Relaxed structures: GaAl3N2As2

In GaAl3N2As2, one N atom in 8 (next to 3 Al and 1 Ga) was replaced by Si or S. All runs used one cell of 32 atoms, in which the atoms and the lattice relaxed.

GaAl3N2As2 (R3m), relaxed in PBEsol (VASP):
{"group": "R3m", "cell": {"a": 3.48, "c": 36.255}, "sites": [["Al", "3a", 0, 0, 0.2582], ["Al", "3a", 0, 0, 0.7574], ["Al", "3a", 0, 0, 0.9898], ["As", "3a", 0, 0, 0.1901], ["As", "3a", 0, 0, 0.6898], ["Ga", "3a", 0, 0, 0.4908], ["N", "3a", 0, 0, 0.4366], ["N", "3a", 0, 0, 0.9374]]}

Si substituting for N (next to 3 Al and 1 Ga) in GaAl3N2As2 (R3m), 1 in 8, relaxed in PBEsol (VASP):
{"group": "R3m", "cell": {"a": 7.116, "c": 36.507}, "sites": [["Al", "3a", 0, 0, 0.242], ["Al", "3a", 0, 0, 0.5121], ["Al", "3a", 0, 0, 0.7428], ["Al", "9b", 0.0043, 0.5021, 0.2418], ["Al", "9b", 0.1672, 0.3344, 0.8431], ["Al", "9b", 0.1869, 0.3738, 0.0769], ["As", "3a", 0, 0, 0.311], ["As", "3a", 0, 0, 0.8109], ["As", "9b", 0.0083, 0.5042, 0.3086], ["As", "9b", 0.17, 0.3401, 0.1455], ["Ga", "3a", 0, 0, 0.0027], ["Ga", "9b", 0.1672, 0.3345, 0.3423], ["N", "3a", 0, 0, 0.5633], ["N", "9b", 0.0048, 0.5024, 0.063], ["N", "9b", 0.1669, 0.3337, 0.8955], ["Si", "3a", 0, 0, 0.0652]]}

S substituting for N (next to 3 Al and 1 Ga) in GaAl3N2As2 (R3m), 1 in 8, relaxed in PBEsol (VASP):
{"group": "R3m", "cell": {"a": 7.189, "c": 35.848}, "sites": [["Al", "3a", 0, 0, 0.0101], ["Al", "3a", 0, 0, 0.2418], ["Al", "3a", 0, 0, 0.7411], ["Al", "9b", 0.0021, 0.5011, 0.7416], ["Al", "9b", 0.0053, 0.5027, 0.0092], ["Al", "9b", 0.1931, 0.3862, 0.5794], ["As", "3a", 0, 0, 0.3099], ["As", "3a", 0, 0, 0.8103], ["As", "9b", 0, 0.5, 0.3131], ["As", "9b", 0.014, 0.507, 0.81], ["Ga", "3a", 0, 0, 0.498], ["Ga", "9b", 0.0043, 0.5022, 0.5084], ["N", "3a", 0, 0, 0.0627], ["N", "9b", 0.002, 0.501, 0.0623], ["N", "9b", 0.0098, 0.5049, 0.5636], ["S", "3a", 0, 0, 0.5632]]}
